Crystal record: GdPtIn4 (Pmma)

The starting structure is that of BaIrIn4 (Pmma), with Ba replaced by Gd, and Ir replaced by Pt.

Method
VASP relaxed the atoms and the lattice in PBE+U, with PBE PAW potentials (In_d, Gd, Pt), a 520 eV cutoff, Gaussian smearing of 0.1 eV, U = 6 eV on Gd f and 3×6×4 k-points along the computed cell's own vectors. The spins are collinear and spin–orbit coupling is left out, so no moment has an orbital part. An atom's moment is the part within a sphere round it, so the atoms' moments needn't add up to the cell's. In a test, a search of spin orders like the one below ended with antiparallel spins for three in four known antiferromagnets, and with parallel ones for seven in eight ferromagnets.

Computing times, on virtual CPUs of a shared Intel Xeon server
Method | k-points | Work | Runs | Total CPU time
PBE+U (VASP) | 3×6×4 | 1 cell of 12 atoms, relaxed | 9 | 25 h
A total includes any relaxation, mostly from another method's geometry, and further runs for band edges, spin states, other properties or references, whose cells and meshes can differ.

The PBE+U formation energy is against the pure elements, each relaxed by the same method, and has no fitted corrections. In a test on known compounds, such values lay typically 0.05 eV per atom from measured enthalpies, and over 0.18 in one case of ten. It doesn't show whether the crystal is stable against other compounds.

Structure
The crystal is orthorhombic (Pmma). Its 12-atom cell in fractional coordinates:
a, b, c = 8.285, 4.472, 7.774 Å; α, β, γ = 90°, 90°, 90°
In 0.25 0.5 0.9394
In 0.75 0.5 0.0606
In 0.5562 0.5 0.6791
In 0.4438 0.5 0.3209
In 0 0 0
In 0.9438 0.5 0.6791
In 0.0562 0.5 0.3209
In 0.5 0 0
Gd 0.25 0 0.6256
Gd 0.75 0 0.3744
Pt 0.75 0 0.7548
Pt 0.25 0 0.2452

Spin moments in μB, in the same order of atoms:
PBE+U: 0.00 0.00 −0.01 −0.01 0.00 −0.01 −0.01 0.00 6.96 6.96 −0.01 −0.01

Results
Net spin moment of the 12-atom cell: PBE+U gives 14.61 μB
Formation energy: PBE+U gives −0.385 eV/atom
Volume: PBE+U gives 24.00 Å³ per atom

In PBE+U the state given has parallel spins, and no gap or one of under 0.1 eV. Its spins started with sizes of 7 μB on Gd. The crystal was first relaxed from a start with parallel spins, and two other patterns of signs were then tried at that geometry. The first state is the one given. The nearest other had antiparallel spins that cancel, and lay within 1 meV per atom of Gd of it, above or below. So small a difference leaves the true order open. The relaxation kept the symmetry of the atoms and their starting spins. Any distortions of under 0.02 Å were then averaged out.